Ba2TlVO6 (I4/m)

This crystal was built from Ba2TlNbO6 (I4/m) by replacing Nb by V.

How was it computed?
Our DFT code relaxed the cell in PBEsol, with our DFT code's soft PAW datasets, plane waves to 420 eV, Gaussian smearing of 0.02 eV. A copy was also relaxed with the machine-learned potential SevenNet-0 and rVV10 (VASP).

Computing times, on virtual CPUs of a shared AMD EPYC server
Method | k-points | One run
PBEsol (our DFT code) | 5×5×5 | 28 s on 1 CPU
rVV10 (VASP) | 5×5×5 | not given
r2SCAN (our DFT code) | 5×5×5 | 20 s on 1 CPU
HLE17 (VASP) | 5×5×5 | not given
HSE06 (our DFT code) | 3×3×3 | 44 s on 1 CPU
r2SCAN0+SOC (our DFT code) | 3×3×3 | 3.1 min on 2 CPUs
SevenNet-0 | n/a | under 1 s on 1 CPU
One run is the wall time to compute the 10-atom cell from scratch, at fixed geometry with those k-points, plus any analysis of its bands, orbitals and charges, which differs between methods. Semilocal runs correct the energies, forces and stresses of HSE06 (our DFT code) and r2SCAN0+SOC (our DFT code) for a coarse k-mesh, and a single run's time leaves them out.

A machine-learned potential finds that this structure, once disturbed, distorts and gains at least 23 meV per atom. Spin-orbit coupling is left out of the properties listed below, though the crystal holds Tl. A static permittivity above about 25 can be sensitive to the pseudopotential for Ba. Programs then differ by 10 to 40%, and two that agree can share an error.

Where are the atoms?
The crystal is tetragonal (I4/m). Its primitive cell in extended XYZ format, in Å:
10
Lattice="-2.8902 2.8902 4.1173 2.8902 -2.8902 4.1173 2.8902 2.8902 -4.1173" pbc="T T T"
O 0 0 2.237
O 0 0 5.998
O 1.432 1.706 0
O 1.459 1.184 4.117
O 4.074 1.432 0
O -1.184 1.459 4.117
V 0 0 4.117
Ba 0 2.89 2.059
Ba 2.89 0 2.059
Tl 0 0 0

What is known of its stability?
At 0 K, PBEsol finds no imaginary vibration at the zone centre, though SevenNet-0 finds it unstable, with imaginary vibration in a supercell of 80 atoms (down to 74i cm⁻¹). r2SCAN in our DFT code and the hybrid HSE06 in our DFT code relax the crystal into a higher symmetry, or very nearly so.

What does the calculation predict?
Band gap (eV): PBEsol gives 1.40, rVV10 gives 1.05
Formation energy (eV/atom): PBEsol gives −2.257, rVV10 gives −2.390
Volume per atom (Å³): PBEsol gives 13.76, SevenNet-0 gives 14.57, rVV10 gives 14.54
Mean static permittivity: PBEsol gives 90.3

In PBEsol the valence edge is mainly O p; the conduction edge is mainly V d and Tl s.